Relaxed structures from a DFT study of H on N's site in Si3N4 (P31c)

They can include metastable forms and reference structures, such as a clean host or a free molecule. Learned potentials proposed many of the starting structures, and made any amorphous part.

A periodic cell (HN47Si36, charge +2), relaxed in r2SCAN:
84
Lattice="3.8763 -6.7139 5.6197 -7.7525 0 5.6197 -3.8763 -6.7139 -5.6197" pbc="T T T"
N -3.843 -6.812 -3.986
N -6.322 -6.66 -2.613
N -2.573 -4.647 -2.622
N -2.633 -8.911 -2.548
N -1.68 -11.147 -1.25
N -5.073 -9.32 -1.289
N -8.794 -6.402 -1.315
N -1.032 -6.438 -1.254
N -5.55 -4.384 -1.307
N -1.167 -2.612 -1.272
Si -3.602 -8.422 -1.17
N -3.886 -6.719 -1.173
Si -5.512 -6.127 -1.18
Si -2.562 -5.604 -1.146
Si -1.393 -9.918 -0.116
Si -6.202 -9.591 0.003
Si -0.22 -7.256 0.041
Si -8.008 -7.221 -0.028
Si -5.217 -3.253 -0.006
Si -2.306 -2.885 0.005
N -2.659 -8.825 0.218
N -6.369 -6.697 0.215
N -2.678 -4.573 0.206
H -1.448 -10.657 1.519
N -5.561 -9.013 1.517
N -1.045 -7.024 1.548
N -8.995 -6.806 1.506
N -5.04 -4.092 1.511
N -1.686 -2.315 1.535
Si -10.378 -8.015 1.644
Si -2.583 -7.817 1.644
Si -5.523 -7.284 1.625
N -3.898 -6.706 1.632
Si -10.491 -5.531 1.567
Si -3.573 -5.007 1.633
Si -1.629 -0.582 1.64
N -3.911 -11.191 2.471
N -7.741 -4.472 2.509
N -0.022 -4.49 2.515
Si -4.1 -12.889 2.78
Si -5.263 -10.132 2.795
Si -0.235 -6.175 2.827
Si 1.557 -3.895 2.814
Si -6.16 -3.819 2.8
Si -1.376 -3.451 2.809
Si -9.079 -3.418 2.829
Si -2.414 -10.51 2.881
Si -7.963 -6.137 2.869
N -6.536 -11.293 2.995
N -2.684 -8.833 3.027
N -6.36 -6.731 3.025
N 1.421 -6.69 3.029
N -2.65 -4.604 3.019
N -6.536 -2.14 3.024
N -5.054 -9.335 4.339
N -5.547 -4.42 4.321
Si -6.454 -12.315 4.363
N -3.887 -6.718 4.448
N -1.039 -6.406 4.352
Si -5.514 -6.152 4.447
Si -2.573 -5.591 4.443
Si -7.435 -1.721 4.439
Si -3.581 -8.408 4.467
Si 2.254 -6.173 4.459
N 0.007 -8.941 5.299
N -7.756 -8.977 5.392
N -3.915 -2.203 5.399
Si -6.162 -9.624 5.643
Si -0.223 -7.258 5.617
Si -5.229 -3.319 5.617
N -6.515 -11.326 5.787
N -2.638 -8.836 5.831
N -6.331 -6.749 5.839
N -2.704 -4.562 5.814
N -6.527 -2.193 5.826
N 1.427 -6.721 5.85
N -1.033 -7.025 7.142
N -5.552 -9.037 7.158
Si -3.577 -5.025 7.233
N -5.062 -4.135 7.152
Si -2.561 -7.844 7.254
Si -5.503 -7.297 7.266
N -3.875 -6.723 7.262
N -3.869 -6.734 10.068

A periodic cell (HN47Si36), relaxed in r2SCAN:
84
Lattice="3.8763 -6.7139 5.6197 -7.7525 0 5.6197 -3.8763 -6.7139 -5.6197" pbc="T T T"
N -3.806 -6.858 -3.983
Si -3.306 -5.231 -4.031
N -2.63 -8.864 -2.552
N -6.315 -6.648 -2.647
N -2.567 -4.634 -2.607
N -5.046 -9.304 -1.288
N -1.029 -6.457 -1.264
N -8.771 -6.45 -1.331
N -1.15 -2.614 -1.273
Si -3.59 -8.358 -1.193
N -3.902 -6.66 -1.208
Si -5.517 -6.052 -1.232
Si -2.547 -5.597 -1.161
N -1.74 -11.107 -1.125
N -0.078 -9.055 -0.054
Si -5.247 -3.238 -0.077
Si -6.18 -9.591 -0.004
Si -7.965 -7.26 -0.031
Si -2.307 -2.878 -0.011
Si -0.26 -7.315 0.055
N -2.695 -8.675 0.208
N -6.337 -6.68 0.169
N -2.668 -4.561 0.201
Si -1.55 -9.982 0.258
H -0.737 -11.387 1.407
N -5.591 -8.99 1.525
N -8.767 -7.039 1.521
N -5.051 -4.046 1.482
N -1.705 -2.329 1.533
Si -10.253 -7.943 1.643
Si -5.532 -7.249 1.61
N -1.063 -6.965 1.566
N -3.927 -6.63 1.637
Si -3.582 -4.954 1.627
Si -1.599 -0.604 1.638
Si -2.621 -7.732 1.651
N -3.95 -11.165 2.484
N -7.736 -4.491 2.511
N 0.01 -4.458 2.539
Si -2.4 -10.397 2.641
Si -4.093 -12.864 2.773
Si -5.281 -10.112 2.818
Si -7.977 -6.18 2.822
Si -0.221 -6.138 2.831
Si -6.172 -3.818 2.796
Si -9.066 -3.438 2.819
Si -1.354 -3.437 2.815
Si 1.587 -3.832 2.904
N -6.541 -11.292 3.035
N -2.786 -8.752 3.017
N -6.342 -6.701 3.023
N 1.437 -6.656 3.037
N -2.644 -4.582 3.025
N -6.548 -2.134 3.017
N -1.695 -11.03 4.198
N -5.559 -4.408 4.333
Si -6.398 -12.318 4.417
N -5.116 -9.287 4.353
N -1.032 -6.383 4.357
Si -3.631 -8.383 4.465
N -3.904 -6.684 4.477
Si -5.537 -6.14 4.454
Si 2.261 -6.126 4.484
Si -2.577 -5.578 4.452
Si -7.425 -1.703 4.453
N 0.002 -8.932 5.273
N -3.876 -2.24 5.308
Si -0.215 -7.253 5.614
Si -5.212 -3.302 5.626
Si -6.197 -9.641 5.676
N -6.347 -11.358 5.831
N -2.654 -8.812 5.812
N -6.356 -6.777 5.837
N 1.442 -6.752 5.849
N -2.68 -4.563 5.839
N -6.493 -2.162 5.824
N -1.03 -7.02 7.134
N -5.532 -9.029 7.174
Si -2.562 -7.837 7.248
N -5.042 -4.095 7.194
Si -5.507 -7.294 7.272
N -3.877 -6.711 7.267
Si -3.569 -5.011 7.264
N -3.858 -6.707 10.083

A periodic cell (HN47Si36, charge -2), relaxed in r2SCAN:
84
Lattice="3.8763 -6.7139 5.6197 -7.7525 0 5.6197 -3.8763 -6.7139 -5.6197" pbc="T T T"
N -3.842 -6.783 -4.047
N -2.69 -4.559 -2.669
N -2.662 -8.836 -2.61
N -6.361 -6.786 -2.573
N -5.014 -9.329 -1.286
N -8.774 -6.475 -1.326
N -1.049 -6.4 -1.302
N -1.172 -2.605 -1.296
N -1.739 -11.092 -1.215
Si -3.535 -8.381 -1.178
N -3.906 -6.681 -1.217
Si -5.528 -6.074 -1.211
Si -2.6 -5.56 -1.245
N -5.658 -4.344 -1.24
Si -6.158 -9.593 -0.011
Si -7.955 -7.27 -0.028
Si -0.259 -7.303 -0.004
Si -5.268 -3.248 -0.006
Si -2.318 -2.878 -0.018
N -2.593 -8.732 0.178
N -6.325 -6.721 0.196
N -2.686 -4.565 0.178
Si -1.308 -10.109 0.299
Si 0.198 -11.721 1.46
N -5.557 -9.012 1.522
N -8.749 -7.052 1.514
N -1.034 -6.99 1.54
N -5.037 -4.049 1.543
N -1.697 -2.326 1.517
Si -10.291 -7.854 1.614
Si -2.573 -7.816 1.626
Si -5.506 -7.271 1.621
N -3.89 -6.673 1.63
Si -3.57 -4.985 1.616
Si -1.605 -0.583 1.649
H -1.21 -11.718 2.317
N -3.878 -11.198 2.495
N -7.762 -4.469 2.503
N 0.013 -4.461 2.49
Si -2.249 -10.479 2.669
Si -4.079 -12.884 2.792
Si -5.197 -10.141 2.805
Si -7.982 -6.163 2.792
Si -0.21 -6.144 2.804
Si -6.194 -3.805 2.81
Si -9.136 -3.438 2.777
Si -1.337 -3.431 2.8
Si 1.584 -3.804 2.866
N -6.49 -11.301 3.014
N -2.74 -8.783 3.029
N -6.333 -6.676 3.014
N 1.433 -6.674 3.033
N -2.627 -4.586 3.008
N -6.551 -2.117 3.016
N -5.057 -9.282 4.319
N -1.023 -6.38 4.34
N -5.573 -4.389 4.339
Si -6.377 -12.297 4.438
Si -3.588 -8.383 4.445
Si -2.564 -5.574 4.438
Si -7.444 -1.683 4.441
N -3.893 -6.675 4.466
Si -5.526 -6.123 4.45
Si 2.263 -6.089 4.474
N -0.017 -8.933 5.304
N -3.861 -2.248 5.298
N -7.744 -8.99 5.391
Si -6.155 -9.633 5.618
Si -0.219 -7.245 5.615
Si -5.217 -3.276 5.621
N -6.266 -11.337 5.826
N -2.652 -8.785 5.835
N -6.357 -6.717 5.83
N 1.429 -6.729 5.848
N -2.665 -4.564 5.827
N -6.494 -2.129 5.807
N -5.527 -9.001 7.137
N -1.039 -7.001 7.133
N -5.028 -4.073 7.173
Si -2.571 -7.81 7.255
Si -5.516 -7.275 7.252
N -3.884 -6.686 7.258
Si -3.555 -4.991 7.263
N -3.857 -6.686 10.058

A periodic cell (HN47Si36, charge -4), relaxed in r2SCAN:
84
Lattice="3.8763 -6.7139 5.6197 -7.7525 0 5.6197 -3.8763 -6.7139 -5.6197" pbc="T T T"
N -3.882 -6.744 -4.016
N -2.699 -8.841 -2.64
N -6.378 -6.812 -2.556
N -2.589 -4.651 -2.609
N -1.766 -11.099 -1.277
N -5.015 -9.349 -1.281
N -8.797 -6.506 -1.307
N -1.024 -6.422 -1.275
N -1.165 -2.619 -1.286
Si -3.544 -8.372 -1.193
N -3.911 -6.682 -1.208
Si -5.531 -6.076 -1.211
Si -2.569 -5.592 -1.205
N -5.695 -4.389 -1.18
Si -6.155 -9.608 0.003
Si -0.258 -7.358 -0.008
Si -7.961 -7.281 -0.013
Si -5.279 -3.283 -0.006
Si -2.318 -2.896 -0.012
N -2.575 -8.671 0.124
N -6.322 -6.761 0.203
N -2.661 -4.587 0.216
Si -1.355 -10.159 0.292
N -5.554 -9.037 1.534
N -8.754 -7.062 1.529
N -1.026 -7.015 1.54
N -1.713 -2.327 1.525
Si -2.563 -7.864 1.626
Si -10.334 -7.807 1.613
Si -5.502 -7.295 1.63
N -3.887 -6.691 1.644
Si -3.568 -5.006 1.633
N -5.018 -4.048 1.57
Si -0.062 -11.558 1.676
Si -1.617 -0.56 1.655
H -0.457 -9.904 2.107
N -3.871 -11.238 2.518
Si -2.071 -10.61 2.502
N -7.737 -4.474 2.507
N -0.007 -4.478 2.466
Si -4.093 -12.892 2.814
Si -5.156 -10.175 2.824
Si -7.997 -6.162 2.807
Si -0.213 -6.168 2.798
Si -6.182 -3.814 2.823
Si 1.562 -3.805 2.835
Si -9.138 -3.475 2.785
Si -1.348 -3.439 2.799
N -6.491 -11.316 3.027
N -2.737 -8.838 3.002
N -6.333 -6.684 3.016
N 1.426 -6.696 3.034
N -2.634 -4.598 3.029
N -6.553 -2.126 3.023
N -5.055 -9.293 4.328
N -1.023 -6.394 4.343
Si -3.569 -8.428 4.413
Si -2.566 -5.595 4.449
N -5.574 -4.403 4.356
Si -7.453 -1.677 4.443
Si -6.39 -12.285 4.494
N -3.888 -6.7 4.469
Si -5.525 -6.151 4.458
Si 2.252 -6.082 4.478
N -7.749 -9.011 5.313
N -0.022 -8.963 5.308
N -3.861 -2.264 5.308
Si -6.182 -9.668 5.624
Si -0.224 -7.275 5.619
Si -5.225 -3.274 5.626
N -2.645 -8.795 5.833
N 1.413 -6.754 5.834
N -6.354 -6.74 5.839
N -2.667 -4.583 5.838
N -6.498 -2.116 5.809
N -6.275 -11.337 5.857
N -5.531 -9.023 7.149
N -1.041 -7.03 7.141
N -5.035 -4.081 7.161
Si -2.575 -7.826 7.252
Si -5.52 -7.304 7.258
N -3.889 -6.7 7.265
Si -3.556 -5.002 7.284
N -3.872 -6.689 10.064

A periodic cell (HN47Si36, charge -3, atomic moments summing to 0.3 μB), relaxed in r2SCAN:
84
Lattice="3.8763 -6.7139 5.6197 -7.7525 0 5.6197 -3.8763 -6.7139 -5.6197" pbc="T T T"
N -3.846 -6.745 -4.045
N -2.678 -8.83 -2.627
N -6.369 -6.803 -2.565
N -2.638 -4.6 -2.643
N -1.736 -11.085 -1.269
N -5.008 -9.335 -1.284
N -8.783 -6.48 -1.323
N -1.038 -6.417 -1.291
N -1.164 -2.606 -1.292
Si -3.528 -8.38 -1.177
N -3.904 -6.68 -1.215
Si -5.525 -6.071 -1.215
Si -2.581 -5.572 -1.228
N -5.649 -4.351 -1.244
Si -6.153 -9.594 -0.007
Si -7.956 -7.266 -0.028
Si -0.266 -7.341 -0.001
Si -5.269 -3.254 -0.019
Si -2.314 -2.873 -0.016
N -2.586 -8.708 0.17
N -6.324 -6.722 0.197
N -2.671 -4.564 0.19
Si -1.337 -10.182 0.363
Si 0.148 -11.634 1.493
N -5.558 -9.013 1.526
N -8.747 -7.05 1.517
N -1.034 -6.989 1.541
N -5.033 -4.045 1.54
N -1.692 -2.314 1.518
Si -10.305 -7.827 1.611
Si -2.572 -7.82 1.624
Si -5.503 -7.271 1.623
N -3.89 -6.666 1.634
Si -3.567 -4.982 1.618
Si -1.602 -0.559 1.644
H -1.261 -11.774 2.313
N -3.865 -11.195 2.529
N -7.75 -4.469 2.506
N 0.006 -4.462 2.47
Si -2.174 -10.473 2.6
Si -4.078 -12.873 2.799
Si -5.18 -10.144 2.817
Si -7.987 -6.161 2.801
Si -0.208 -6.147 2.798
Si -6.189 -3.803 2.807
Si 1.58 -3.798 2.841
Si -9.133 -3.449 2.786
Si -1.335 -3.426 2.796
N -6.488 -11.301 3.014
N -2.765 -8.786 3.017
N -6.333 -6.674 3.013
N 1.429 -6.682 3.03
N -2.631 -4.577 3.014
N -6.549 -2.115 3.013
N -5.07 -9.275 4.33
N -1.023 -6.379 4.337
N -5.573 -4.387 4.339
Si -3.594 -8.389 4.436
Si -2.564 -5.574 4.438
Si -7.446 -1.672 4.437
Si -6.384 -12.289 4.452
N -3.894 -6.673 4.469
Si -5.53 -6.127 4.454
Si 2.26 -6.067 4.473
N -0.017 -8.938 5.305
N -3.855 -2.245 5.294
N -7.764 -9.016 5.389
Si -6.178 -9.639 5.628
Si -0.216 -7.249 5.612
Si -5.216 -3.264 5.613
N -6.269 -11.337 5.837
N -2.649 -8.784 5.828
N -6.359 -6.734 5.829
N 1.428 -6.745 5.831
N -2.662 -4.566 5.829
N -6.49 -2.112 5.802
N -5.524 -9.01 7.144
N -1.038 -6.998 7.131
Si -2.568 -7.808 7.249
N -5.028 -4.068 7.152
Si -5.518 -7.285 7.255
N -3.886 -6.686 7.257
Si -3.556 -4.988 7.266
N -3.861 -6.682 10.052

A periodic cell (HN47Si36, charge -1, atomic moments summing to 0.5 μB), relaxed in r2SCAN:
84
Lattice="3.8763 -6.7139 5.6197 -7.7525 0 5.6197 -3.8763 -6.7139 -5.6197" pbc="T T T"
N -3.857 -6.771 -4.04
N -2.662 -8.837 -2.608
N -6.356 -6.775 -2.57
N -2.687 -4.553 -2.647
N -5.019 -9.328 -1.289
N -8.773 -6.42 -1.298
N -1.046 -6.384 -1.3
N -1.172 -2.608 -1.296
N -1.71 -11.098 -1.242
Si -3.548 -8.386 -1.186
N -3.898 -6.685 -1.207
Si -5.525 -6.096 -1.192
Si -2.592 -5.561 -1.22
N -5.638 -4.357 -1.233
Si -6.165 -9.594 -0.014
Si -7.961 -7.261 -0.019
Si -0.242 -7.266 -0.013
Si -5.252 -3.248 0.006
Si -2.315 -2.881 -0.016
Si -1.331 -10.025 0.162
N -2.612 -8.752 0.188
N -6.327 -6.722 0.208
N -2.685 -4.565 0.189
N -5.552 -9.018 1.519
N -8.763 -7.033 1.517
N -1.03 -6.994 1.53
N -5.036 -4.061 1.543
N -1.693 -2.327 1.517
Si 0.212 -11.737 1.562
Si -10.295 -7.851 1.615
Si -2.568 -7.811 1.629
Si -5.505 -7.28 1.628
N -3.886 -6.683 1.634
Si -3.568 -4.99 1.625
Si -1.619 -0.594 1.649
H -1.179 -11.724 2.341
N -3.85 -11.199 2.469
N -7.764 -4.466 2.492
N 0.013 -4.464 2.494
Si -2.248 -10.507 2.735
Si -4.081 -12.884 2.799
Si -5.191 -10.151 2.792
Si -7.979 -6.158 2.792
Si -0.214 -6.148 2.804
Si -6.192 -3.807 2.808
Si 1.585 -3.806 2.84
Si -9.128 -3.429 2.779
Si -1.34 -3.436 2.8
N -6.48 -11.309 3.009
N -2.696 -8.808 3.021
N -6.334 -6.681 3.015
N 1.428 -6.681 3.027
N -2.624 -4.593 3.011
N -6.552 -2.119 3.016
N -5.035 -9.318 4.323
N -1.023 -6.387 4.338
N -5.568 -4.389 4.336
Si -6.411 -12.296 4.441
Si -3.57 -8.399 4.444
Si -5.515 -6.123 4.443
Si -2.562 -5.581 4.439
Si -7.445 -1.69 4.441
N -3.885 -6.693 4.454
Si 2.253 -6.108 4.459
N -7.743 -8.95 5.328
N -0.01 -8.933 5.307
N -3.865 -2.237 5.299
Si -6.171 -9.609 5.607
Si -0.22 -7.245 5.618
Si -5.217 -3.271 5.615
N -6.432 -11.308 5.834
N -2.642 -8.793 5.837
N -6.344 -6.712 5.827
N 1.428 -6.72 5.849
N -2.667 -4.566 5.823
N -6.497 -2.124 5.811
N -5.547 -9.003 7.131
N -1.036 -7.002 7.141
Si -5.512 -7.273 7.249
N -5.024 -4.074 7.162
Si -2.567 -7.813 7.257
N -3.881 -6.691 7.256
Si -3.554 -4.995 7.256
N -3.869 -6.697 10.056

A periodic cell (HN47Si36, charge +1, atomic moments summing to 0.6 μB), relaxed in r2SCAN:
84
Lattice="3.8763 -6.7139 5.6197 -7.7525 0 5.6197 -3.8763 -6.7139 -5.6197" pbc="T T T"
N -3.843 -6.784 -3.994
N -2.651 -8.899 -2.575
N -6.318 -6.658 -2.595
N -2.58 -4.628 -2.618
N -1.68 -11.142 -1.343
N -5.055 -9.322 -1.282
N -8.801 -6.419 -1.315
N -1.031 -6.411 -1.261
N -1.172 -2.601 -1.27
Si -3.565 -8.433 -1.156
N -3.878 -6.722 -1.167
Si -5.508 -6.121 -1.156
N -5.598 -4.395 -1.199
Si -2.565 -5.595 -1.144
Si -1.314 -10.01 -0.082
Si -6.189 -9.584 0.007
Si -0.22 -7.271 0.015
Si -8.007 -7.218 -0.023
Si -5.229 -3.249 0.03
Si -2.312 -2.873 0.011
N -2.616 -8.844 0.21
N -6.365 -6.713 0.23
N -2.677 -4.564 0.213
N -5.56 -9.013 1.527
N -1.035 -7.038 1.536
N -8.993 -6.798 1.506
N -5.025 -4.075 1.549
N -1.685 -2.296 1.537
Si -10.381 -7.988 1.638
Si -2.567 -7.854 1.639
Si -5.514 -7.286 1.637
N -3.885 -6.713 1.636
Si -10.514 -5.487 1.56
Si -3.566 -5.01 1.643
Si -1.629 -0.556 1.644
H -1.429 -10.714 1.688
N -3.913 -11.181 2.523
N -7.742 -4.455 2.509
N -0.028 -4.489 2.477
Si -4.093 -12.869 2.793
Si -5.246 -10.126 2.812
Si -0.236 -6.176 2.81
Si 1.549 -3.877 2.78
Si -6.164 -3.804 2.81
Si -9.085 -3.401 2.824
Si -1.364 -3.439 2.808
Si -2.368 -10.528 2.917
Si -7.964 -6.123 2.863
N -6.538 -11.278 2.997
N -6.355 -6.71 3.026
N 1.41 -6.706 3.028
N -2.641 -4.592 3.023
N -6.542 -2.123 3.028
N -2.679 -8.826 3.051
N -5.042 -9.306 4.34
N -1.033 -6.394 4.348
N -5.555 -4.406 4.325
Si -6.448 -12.302 4.362
Si 2.247 -6.141 4.442
Si -2.566 -5.579 4.445
Si -7.444 -1.7 4.441
Si -3.569 -8.394 4.468
N -3.883 -6.698 4.457
Si -5.511 -6.139 4.454
N -7.727 -8.946 5.285
N -0.002 -8.933 5.318
N -3.906 -2.199 5.39
Si -6.165 -9.592 5.622
Si -0.22 -7.244 5.619
Si -5.226 -3.3 5.606
N -6.456 -11.307 5.777
N -6.334 -6.727 5.841
N 1.429 -6.705 5.846
N -2.692 -4.554 5.819
N -6.522 -2.168 5.817
N -2.638 -8.812 5.851
N -1.028 -7.004 7.147
N -5.062 -4.12 7.125
N -5.556 -9.023 7.153
Si -3.579 -5.005 7.236
Si -2.56 -7.819 7.263
Si -5.509 -7.285 7.262
N -3.879 -6.704 7.269
N -3.872 -6.716 10.07

A periodic cell (HN47Si36, charge +2), relaxed in r2SCAN:
84
Lattice="3.8763 -6.7139 5.6197 -7.7525 0 5.6197 -3.8763 -6.7139 -5.6197" pbc="T T T"
N -3.879 -6.742 -3.944
N -2.623 -8.852 -2.552
N -6.335 -6.689 -2.583
N -2.609 -4.604 -2.584
N -1.652 -11.179 -1.299
N -5.01 -9.354 -1.255
Si -3.621 -8.369 -1.256
N -8.787 -6.364 -1.254
N -1.036 -6.406 -1.278
N -5.568 -4.387 -1.292
N -1.16 -2.623 -1.269
Si -5.53 -6.114 -1.156
N -3.878 -6.695 -1.146
Si -2.546 -5.575 -1.144
Si -0.783 -10.397 -0.083
Si -6.19 -9.602 0.011
Si -7.979 -7.255 0.004
Si -0.221 -7.237 -0.017
Si -5.229 -3.269 -0.003
Si -2.306 -2.884 0.007
H -2.802 -8.599 0.233
N -6.337 -6.724 0.224
N -2.664 -4.572 0.23
N -1.154 -10.829 1.544
N -5.536 -9.021 1.523
N -8.797 -6.993 1.528
N -1.038 -7.022 1.509
N -5.043 -4.083 1.531
N -1.687 -2.324 1.548
Si -10.297 -7.845 1.645
Si -5.525 -7.289 1.645
N -3.89 -6.687 1.647
Si -3.572 -4.973 1.647
Si 0.297 -11.774 1.736
Si -1.647 -0.595 1.653
Si -2.564 -7.723 1.764
N -3.881 -11.19 2.48
N -7.752 -4.476 2.496
N 0.015 -4.485 2.515
Si -4.104 -12.874 2.81
Si -2.316 -10.547 2.795
Si -5.23 -10.162 2.794
Si -7.974 -6.157 2.807
Si -0.218 -6.171 2.823
Si -6.18 -3.821 2.811
Si 1.589 -3.84 2.816
Si -1.346 -3.462 2.806
Si -9.087 -3.435 2.822
N -6.521 -11.306 3.018
N -2.682 -8.854 3.001
N -6.339 -6.703 3.034
N 1.403 -6.741 3.02
N -2.628 -4.604 3.033
N -6.546 -2.138 3.031
N -5.028 -9.348 4.335
N -1.038 -6.421 4.339
N -5.565 -4.402 4.342
Si -6.463 -12.33 4.404
N -3.88 -6.717 4.447
Si 2.229 -6.218 4.437
Si -5.507 -6.131 4.447
Si -3.567 -8.413 4.462
Si -2.563 -5.592 4.46
Si -7.432 -1.726 4.462
N -0.001 -8.955 5.31
N -7.769 -8.916 5.275
N -3.878 -2.228 5.311
Si -6.151 -9.516 5.61
Si -0.233 -7.274 5.628
Si -5.224 -3.279 5.619
N -6.814 -11.211 5.757
N -2.631 -8.824 5.83
N -6.327 -6.758 5.831
N 1.418 -6.755 5.843
N -2.668 -4.574 5.837
N -6.508 -2.128 5.856
N -5.559 -9.037 7.151
N -1.034 -7.021 7.161
Si -3.57 -5.017 7.249
N -5.035 -4.095 7.153
Si -2.561 -7.839 7.266
Si -5.5 -7.297 7.261
N -3.88 -6.716 7.266
N -3.881 -6.742 10.079

A periodic cell (HN47Si36), relaxed in r2SCAN:
84
Lattice="3.8763 -6.7139 5.6197 -7.7525 0 5.6197 -3.8763 -6.7139 -5.6197" pbc="T T T"
N -3.858 -6.736 -3.947
N -6.343 -6.679 -2.591
N -2.629 -4.576 -2.583
N -2.603 -8.849 -2.456
N -1.481 -11.272 -1.416
N -8.787 -6.395 -1.27
N -1.056 -6.387 -1.27
N -5.596 -4.356 -1.289
N -1.151 -2.622 -1.261
N -4.964 -9.308 -1.186
N -3.898 -6.642 -1.174
Si -5.527 -6.097 -1.169
Si -2.577 -5.544 -1.147
Si -3.484 -8.337 -0.96
Si -1.282 -10.243 -0.065
H -2.709 -9.883 -0.041
Si -6.176 -9.588 0.023
Si -7.987 -7.252 0.006
Si -0.265 -7.263 -0.003
Si -5.236 -3.241 -0.011
Si -2.292 -2.869 0.03
N -6.354 -6.698 0.22
N -2.665 -4.546 0.246
N -1.155 -10.879 1.547
N -5.563 -8.991 1.546
Si -2.672 -7.739 1.508
N -8.788 -7.019 1.547
N -1.083 -6.977 1.502
N -5.046 -4.033 1.534
N -1.664 -2.302 1.568
Si 0.333 -11.756 1.668
Si -10.3 -7.864 1.714
Si -5.543 -7.244 1.651
N -3.951 -6.599 1.705
Si -3.571 -4.931 1.676
Si -1.622 -0.568 1.658
N -3.891 -11.183 2.485
N -7.762 -4.465 2.498
N 0.028 -4.471 2.556
Si -4.11 -12.87 2.812
Si -2.321 -10.518 2.781
Si -5.236 -10.144 2.808
Si -0.245 -6.172 2.811
Si -7.998 -6.147 2.82
Si -6.19 -3.814 2.809
Si 1.612 -3.834 2.835
Si -9.107 -3.425 2.815
N -2.732 -8.825 2.91
Si -1.299 -3.403 2.874
N -6.502 -11.32 3.023
N 1.378 -6.774 3.012
N -6.368 -6.682 3.043
N -6.548 -2.133 3.027
N -2.617 -4.539 3.062
N -5.073 -9.313 4.338
N -1.041 -6.405 4.348
N -5.577 -4.391 4.344
Si -6.454 -12.316 4.445
Si -3.582 -8.391 4.401
Si 2.269 -6.248 4.402
N -3.893 -6.691 4.458
Si -5.528 -6.127 4.452
Si -2.567 -5.573 4.46
Si -7.414 -1.735 4.481
N -7.862 -8.972 5.331
N 0.009 -8.937 5.317
N -3.872 -2.225 5.309
Si -6.227 -9.593 5.615
Si -0.223 -7.253 5.624
Si -5.215 -3.274 5.625
N -6.594 -11.287 5.825
N -2.641 -8.796 5.795
N -6.36 -6.765 5.821
N 1.435 -6.743 5.83
N -2.669 -4.568 5.852
N -6.505 -2.141 5.889
N -5.581 -9.039 7.139
N -5.033 -4.09 7.144
Si -5.527 -7.31 7.242
N -1.039 -7.013 7.153
Si -2.574 -7.831 7.251
N -3.9 -6.713 7.268
Si -3.571 -5.012 7.269
N -3.85 -6.771 10.085

A periodic cell (HN47Si36, charge -2), relaxed in r2SCAN:
84
Lattice="3.8763 -6.7139 5.6197 -7.7525 0 5.6197 -3.8763 -6.7139 -5.6197" pbc="T T T"
N -3.87 -6.723 -4.016
N -2.636 -8.85 -2.696
N -6.335 -6.726 -2.602
N -2.651 -4.604 -2.63
N -5.038 -9.325 -1.293
N -8.77 -6.408 -1.269
N -0.947 -6.274 -1.324
N -1.158 -2.647 -1.299
N -1.682 -11.105 -1.244
Si -3.395 -8.51 -1.154
N -3.86 -6.756 -1.233
Si -5.469 -6.184 -1.192
Si -2.553 -5.624 -1.212
N -5.565 -4.443 -1.248
H -2.159 -7.67 -0.094
Si -6.157 -9.618 -0.021
Si -7.945 -7.277 -0.011
Si -0.352 -7.229 0.027
Si -5.23 -3.309 0.014
Si -2.303 -2.923 -0.01
Si -1.728 -9.771 0.132
N -6.292 -6.776 0.202
N -2.664 -4.612 0.191
N -1.234 -10.876 1.549
N -5.553 -9.06 1.526
N -8.761 -7.006 1.503
N -5.001 -4.14 1.542
N -1.681 -2.341 1.518
Si 0.253 -11.716 1.61
Si -2.374 -7.975 1.648
Si -10.299 -7.827 1.595
Si -5.441 -7.327 1.621
N -0.947 -6.942 1.645
N -3.802 -6.814 1.623
Si -3.519 -5.099 1.623
Si -1.615 -0.602 1.636
N -7.74 -4.449 2.418
N -3.884 -11.187 2.547
N 0.033 -4.454 2.531
Si -4.089 -12.879 2.819
Si -2.299 -10.532 2.847
Si -5.239 -10.157 2.831
Si -7.935 -6.136 2.763
Si -6.166 -3.837 2.795
Si 1.617 -3.817 2.843
Si -9.125 -3.454 2.769
Si -1.334 -3.445 2.82
Si -0.166 -6.122 2.877
N -6.505 -11.336 3.017
N -6.294 -6.677 2.98
N -2.612 -4.63 3.017
N -6.522 -2.145 3.03
N 1.464 -6.678 3.051
N -2.647 -8.864 3.159
N -5.58 -4.413 4.341
N -5.118 -9.307 4.358
N -1.001 -6.392 4.391
Si -2.554 -5.614 4.446
Si -7.44 -1.715 4.434
Si -6.438 -12.303 4.46
Si -3.6 -8.435 4.504
N -3.886 -6.723 4.477
Si -5.527 -6.156 4.453
Si 2.273 -6.093 4.471
N -0.006 -8.972 5.324
N -7.921 -8.917 5.347
N -3.867 -2.255 5.304
Si -6.341 -9.566 5.611
Si -0.204 -7.278 5.637
Si -5.223 -3.287 5.615
N -6.578 -11.278 5.823
N -6.366 -6.762 5.818
N 1.438 -6.763 5.835
N -2.67 -4.593 5.827
N -6.489 -2.115 5.798
N -2.648 -8.868 5.883
N -5.632 -9.023 7.142
N -5.024 -4.111 7.144
N -1.024 -7.03 7.166
Si -2.561 -7.846 7.272
Si -5.542 -7.293 7.252
N -3.885 -6.734 7.259
Si -3.562 -5.031 7.252
N -3.86 -6.729 10.069
